Relaxed structures: MoSSe

One point defect at a time was put into MoSSe: S vacancy; S-on-Mo antisite (next to 6 Se). The perfect cell has 24 atoms. Its lattice was held, and the atoms relaxed.

A neutral S-on-Mo antisite (next to 6 Se) in MoSSe (P-6m2), 24-atom cell, spin-polarized, relaxed in PBE+D3(BJ) (VASP):
{"group": "Amm2", "cell": {"a": 12.399, "b": 6.421, "c": 11.121}, "sites": [["Mo", "2a", 0, 0, 0.679], ["Mo", "2b", 0.5, 0, 0.3392], ["Mo", "2b", 0.5, 0, 0.8395], ["Mo", "4d", 0, 0.2401, 0.4221], ["Mo", "4e", 0.5, 0.2499, 0.5889], ["S", "2a", 0, 0, 0.0937], ["S", "4c", 0.3754, 0, 0.6726], ["S", "4c", 0.3757, 0, 0.1724], ["S", "8f", 0.3751, 0.2496, 0.4224], ["Se", "4c", 0.136, 0, 0.3344], ["Se", "4c", 0.1376, 0, 0.8416], ["Se", "8f", 0.1412, 0.2376, 0.5898]]}
